Relaxed structures: W3Mo5

In W3Mo5, every Mo atom was replaced by Co or Ta. Each began in the structure of W3Mo5, and the atoms and the lattice relaxed within its symmetry.

W3Mo5 (P2/m), relaxed in PBE (Quantum ESPRESSO):
{"group": "P2/m", "cell": {"a": 5.258, "b": 4.491, "c": 5.481, "beta": 100.08}, "sites": [["Mo", "1d", 0.5, 0, 0], ["Mo", "2m", 0.0005, 0, 0.2501], ["Mo", "2n", 0.2503, 0.5, 0.6255], ["W", "1g", 0.5, 0, 0.5], ["W", "2n", 0.2501, 0.5, 0.1255]]}

W3Ta5 (P2/m), relaxed in PBE (Quantum ESPRESSO):
{"group": "P2/m", "cell": {"a": 5.428, "b": 4.592, "c": 5.661, "beta": 100.06}, "sites": [["Ta", "1d", 0.5, 0, 0], ["Ta", "2m", 0.0138, 0, 0.2526], ["Ta", "2n", 0.2593, 0.5, 0.6245], ["W", "1g", 0.5, 0, 0.5], ["W", "2n", 0.2419, 0.5, 0.1196]]}

W3Ta5 (P2/m), held on the lattice of W3Mo5, relaxed in r2SCAN (VASP):
{"group": "P2/m", "cell": {"a": 5.243, "b": 4.48, "c": 5.462, "beta": 100.08}, "sites": [["Ta", "1d", 0.5, 0, 0], ["Ta", "2m", 0.0116, 0, 0.2522], ["Ta", "2n", 0.2581, 0.5, 0.625], ["W", "1g", 0.5, 0, 0.5], ["W", "2n", 0.2431, 0.5, 0.1207]]}

W3Ta5 (P2/m), held on the lattice of W3Mo5, relaxed in PBE (Quantum ESPRESSO):
{"group": "P2/m", "cell": {"a": 5.258, "b": 4.491, "c": 5.481, "beta": 100.08}, "sites": [["Ta", "1d", 0.5, 0, 0], ["Ta", "2m", 0.0106, 0, 0.2519], ["Ta", "2n", 0.2577, 0.5, 0.6252], ["W", "1g", 0.5, 0, 0.5], ["W", "2n", 0.2437, 0.5, 0.121]]}
